Relaxed structures: SrPt2O6

One point defect at a time was put into SrPt2O6: O vacancy; Pt vacancy; Pt interstitial. The perfect cell has 27 atoms. Its lattice was held, and the atoms relaxed.

SrPt2O6 (P-31m), relaxed in PBEsol (Quantum ESPRESSO):
{"group": "P-31m", "cell": {"a": 5.254, "c": 5.236}, "sites": [["O", "6k", 0, 0.3737, 0.2955], ["Pt", "2d", "1/3", "2/3", 0.5], ["Sr", "1a", 0, 0, 0]]}

A neutral O vacancy in SrPt2O6 (P-31m), 27-atom cell, relaxed in r2SCAN (VASP):
26
Lattice="5.2707 0 5.2991 -2.6354 4.5646 5.2991 -2.6354 -4.5646 5.2991" pbc="T T T"
O -1.625 -2.927 3.689
O -1.625 2.927 3.689
O 3.273 0 3.832
Sr -0.052 0 5.332
Sr 5.229 0 5.266
O -0.986 -1.886 6.807
O -3.223 0 6.797
O -0.986 1.886 6.807
O 1.664 -2.927 6.913
O 1.664 2.927 6.913
O 1.823 0 7.009
Pt -2.622 -1.538 7.891
Pt -2.622 1.538 7.891
Pt 0.003 -3.092 8
Pt 2.638 -1.548 7.972
Pt 2.638 1.548 7.972
Pt 0.003 3.092 8
O -1.718 -2.96 8.95
O -1.873 0 8.935
O -1.718 2.96 8.95
O 3.278 0 9.044
O 1.055 -1.833 9.13
O 1.055 1.833 9.13
Sr 0.044 0 10.581
O 1.628 -2.897 12.149
O 1.628 2.897 12.149

A neutral O vacancy in SrPt2O6 (P-31m), 27-atom cell, relaxed in PBEsol (Quantum ESPRESSO):
26
Lattice="5.2536 0 5.2357 -2.6268 4.5497 5.2357 -2.6268 -4.5497 5.2357" pbc="T T T"
O 0.909 -1.567 3.619
O 0.909 1.567 3.619
O -1.639 -2.906 3.651
O -1.639 2.906 3.651
O 3.309 0 3.832
Sr -0.102 0 5.286
O -3.203 0 6.736
O 1.648 -2.947 6.831
O -0.977 -1.883 6.752
O 1.864 0 6.836
O -0.977 1.883 6.752
O 1.648 2.947 6.831
Pt -2.603 -1.541 7.822
Pt 2.618 -1.539 7.844
Pt -2.603 1.541 7.822
Pt 2.618 1.539 7.844
Pt 0.003 -3.133 7.918
Pt 0.003 3.133 7.918
O -1.913 0 8.883
O 3.289 0 8.891
O 1.018 -1.731 8.953
O 1.018 1.731 8.953
Sr -5.22 0 10.478
Sr 0.053 0 10.47
O 1.63 -2.86 11.991
O 1.63 2.86 11.991

A neutral Pt vacancy in SrPt2O6 (P-31m), 27-atom cell, relaxed in r2SCAN (VASP):
{"group": "R32", "cell": {"a": 9.129, "c": 15.897}, "sites": [["O", "18f", 0.0648, 0.2236, 0.582], ["O", "18f", 0.0919, 0.2176, 0.8992], ["O", "18f", 0.0952, 0.2119, 0.2261], ["Pt", "6c", 0, 0, 0.161], ["Pt", "9e", 0, 0.321, 0.5], ["Sr", "9d", 0, 0.6578, 0]]}

A neutral Pt vacancy in SrPt2O6 (P-31m), 27-atom cell, relaxed in PBEsol (Quantum ESPRESSO):
{"group": "R32", "cell": {"a": 9.099, "c": 15.707}, "sites": [["O", "18f", 0.0681, 0.2229, 0.0814], ["O", "18f", 0.0906, 0.2166, 0.3994], ["O", "18f", 0.095, 0.2126, 0.7274], ["Pt", "6c", 0, 0, 0.3379], ["Pt", "9d", 0, 0.3212, 0], ["Sr", "9e", 0, 0.6612, 0.5]]}

A neutral Pt interstitial in SrPt2O6 (P-31m), 27-atom cell, relaxed in r2SCAN (VASP):
{"group": "R-3m", "cell": {"a": 9.129, "c": 15.897}, "sites": [["O", "18h", 0.0826, 0.5413, 0.9003], ["O", "18h", 0.0865, 0.5432, 0.5684], ["O", "18h", 0.11, 0.22, 0.565], ["Pt", "3b", 0, 0, 0.5], ["Pt", "18g", 0, 0.336, 0.5], ["Sr", "3a", 0, 0, 0], ["Sr", "6c", 0, 0, 0.3115]]}

A neutral Pt interstitial in SrPt2O6 (P-31m), 27-atom cell, relaxed in PBEsol (Quantum ESPRESSO):
{"group": "R-3m", "cell": {"a": 9.099, "c": 15.707}, "sites": [["O", "18h", 0.0826, 0.5413, 0.9007], ["O", "18h", 0.087, 0.5435, 0.5685], ["O", "18h", 0.1101, 0.2202, 0.5652], ["Pt", "3b", 0, 0, 0.5], ["Pt", "18g", 0, 0.3358, 0.5], ["Sr", "3a", 0, 0, 0], ["Sr", "6c", 0, 0, 0.3107]]}
